Crystal record: MgSn3S2Se2 (R-3m)

MgSn3S2Se2 was modelled from CdSn3S2Se2 (R-3m; itself made from Pb3CdSe4 by substitution) by replacing Cd by Mg.

Method
VASP relaxed the cell in LDA, with PBE PAW potentials (Mg, S, Se, Sn_d), a 450 eV cutoff, Gaussian smearing of 0.1 eV. A copy was also relaxed with the machine-learned potential PET-OMat-S.

Computing times, on virtual CPUs of a shared server
Method | k-points | One run
LDA (VASP) | 11×11×11 | 6.4 min on 2 CPUs
PET-OMat-S | n/a | under 1 s on 1 CPU
One run is the wall time to compute the 8-atom cell from scratch, at fixed geometry with those k-points, plus any analysis of its bands, orbitals and charges, which differs between methods.

The density of states is a broadened average over interpolated bands, and can be 20% or more from the value at the Fermi level itself. The orbitals' densities at the program's own Fermi level add up to more than the LDA density of states. Two such values in three are over 10% too low, and some by half. The formation energy's elemental references include the S8 molecule.

Structure
The crystal is trigonal, R-3m (No. 166, hexagonal axes), with a = 4.005 Å, c = 39.799 Å. Its sites are S 6c (0, 0, 0.3670); Se 6c (0, 0, 0.1215); Mg 3a (0, 0, 0); Sn 6c (0, 0, 0.2566), 3b (0, 0, 1/2).

Stability
At 0 K, PET-OMat-S finds a vibration that is very soft or unstable.

Properties
Property | LDA | PET-OMat-S
Formation energy (eV/atom) | −0.679 | −0.623
Volume per atom (Å³) | 23.03 | 24.59
Bulk modulus (GPa) | n/a | 54
Density of states at E_F (states/eV per atom) | 0.06 | n/a

It has no band gap in LDA.